Trigonal Sr3V2O8 from first principles

The starting structure is Materials Project mp-19386.

VASP relaxed the atoms and the lattice in PBE+U, with PBE PAW potentials (O, V_pv, Sr_sv), a 520 eV cutoff, Gaussian smearing of 0.05 eV, U = 3.25 eV on V d and 5×5×5 k-points along the computed cell's own vectors. r2SCAN was run once at that geometry, with no U, from the same starting spins. The spins are collinear and spin–orbit coupling is left out, so no moment has an orbital part. An atom's moment is the part within a sphere round it, so the atoms' moments needn't add up to the cell's.

Computing times, on virtual CPUs of a shared Intel Xeon server
Method | k-points | Work | Runs | Total CPU time
PBE+U (VASP) | 5×5×5 | 1 cell of 13 atoms, relaxed | 5 | 2 h
r2SCAN (VASP) | 5×5×5 | 1 cell of 13 atoms, fixed geometry | 1 | 18 min
A total includes any relaxation, mostly from another method's geometry, and further runs for band edges, spin states, other properties or references, whose cells and meshes can differ.

The PBE+U formation energy is against the pure elements, each relaxed by the same method but with no U on V. It includes the fitted corrections of Wang et al. (2021) that the Materials Project uses: −0.687 eV for each O and −1.700 eV for each V. In a test on known compounds, such values lay typically 0.05 eV per atom from measured enthalpies, and over 0.18 in one case of ten. It doesn't show whether the crystal is stable against other compounds.

Property | Method and value
Net spin moment of the 13-atom cell | PBE+U gives 0.00 μB, r2SCAN gives 0.01 μB
Formation energy | PBE+U gives −3.021 eV/atom
Volume | PBE+U gives 14.73 Å³ per atom

In PBE+U the state given has no atom with a moment of 0.1 μB or more, and a gap at the computed k-points. Its spins started with sizes of 3 μB on V. The crystal was first relaxed from a start with parallel spins, and two other patterns of signs were then tried at that geometry. Both ended with much the same moments as the first. An order that wasn't tried may lie lower. The relaxation kept the symmetry of the atoms and their starting spins. Any distortions of under 0.02 Å were then averaged out.

The crystal is trigonal (R-3m). Its 13-atom cell in fractional coordinates:
a, b, c = 5.723, 5.723, 7.516 Å; α, β, γ = 112.38°, 112.38°, 60°
O 0.7317 0.2328 0.6963
O 0.2328 0.7317 0.6963
O 0.7317 0.7317 0.6963
O 0.2683 0.7672 0.3037
O 0.7672 0.2683 0.3037
O 0.3209 0.3209 0.9626
O 0.6791 0.6791 0.0374
O 0.2683 0.2683 0.3037
V 0.5941 0.5941 0.7823
V 0.4059 0.4059 0.2177
Sr 0.7987 0.7987 0.3961
Sr 0.2013 0.2013 0.6039
Sr 0 0 0

Spin moments in μB, in the same order of atoms:
PBE+U: 0.00 0.00 0.00 0.00 0.00 0.00 0.00 0.00 0.00 0.00 0.00 0.00 0.00
r2SCAN: 0.00 0.00 0.00 0.00 0.00 0.00 0.00 0.00 0.00 0.00 0.00 0.00 0.00

The measured lattice constant a is 5.6214 Å (Azdouz et al., 2010; one of 2 reports), while PBE+U gives 5.723 Å. The measured lattice constant c is 20.0997 Å (Azdouz et al., 2010; one of 2 reports), while PBE+U gives 20.251 Å.